Relaxed structures: GeSi3

A uniaxial stress strained GeSi3 along [100]. Positive strain is tensile. Indices refer to the conventional cell of the ordered crystal (P2/m). On the hexagonal axes of the simpler crystal in which Si and Ge aren't told apart, [100] is of the type <0001>. The atoms and the rest of the lattice relaxed, so that the only stress is the imposed one.

GeSi3 (P2/m), -1% uniaxial strain along [100], relaxed in PBE (GPAW):
{"group": "P2/m", "cell": {"a": 6.38, "b": 3.914, "c": 6.76, "beta": 90.02}, "sites": [["Ge", "2m", 0.4349, 0, 0.3284], ["Si", "2m", 0.055, 0, 0.3321], ["Si", "2n", 0.0639, 0.5, 0.8343], ["Si", "2n", 0.4353, 0.5, 0.8379]]}

GeSi3 (P2/m), -0.5% uniaxial strain along [100], relaxed in PBE (GPAW):
{"group": "P2/m", "cell": {"a": 6.412, "b": 3.911, "c": 6.755, "beta": 90.02}, "sites": [["Ge", "2m", 0.4345, 0, 0.3284], ["Si", "2m", 0.0554, 0, 0.3321], ["Si", "2n", 0.0643, 0.5, 0.8344], ["Si", "2n", 0.435, 0.5, 0.838]]}

GeSi3 (P2/m), +0.5% uniaxial strain along [100], relaxed in PBE (GPAW):
{"group": "P2/m", "cell": {"a": 6.477, "b": 3.906, "c": 6.746, "beta": 90.02}, "sites": [["Ge", "2m", 0.4338, 0, 0.3284], ["Si", "2m", 0.0561, 0, 0.332], ["Si", "2n", 0.0651, 0.5, 0.8344], ["Si", "2n", 0.4344, 0.5, 0.838]]}

GeSi3 (P2/m), +1% uniaxial strain along [100], relaxed in PBE (GPAW):
{"group": "P2/m", "cell": {"a": 6.509, "b": 3.903, "c": 6.742, "beta": 90.02}, "sites": [["Ge", "2m", 0.4335, 0, 0.3284], ["Si", "2m", 0.0564, 0, 0.332], ["Si", "2n", 0.0654, 0.5, 0.8345], ["Si", "2n", 0.4341, 0.5, 0.838]]}

GeSi3 (P2/m), +1% uniaxial strain along [100], other dimensions held, relaxed in PBE (GPAW):
{"group": "P2/m", "cell": {"a": 6.509, "b": 3.908, "c": 6.75, "beta": 90.02}, "sites": [["Ge", "2m", 0.4336, 0, 0.3284], ["Si", "2m", 0.0563, 0, 0.332], ["Si", "2n", 0.0653, 0.5, 0.8345], ["Si", "2n", 0.4342, 0.5, 0.838]]}
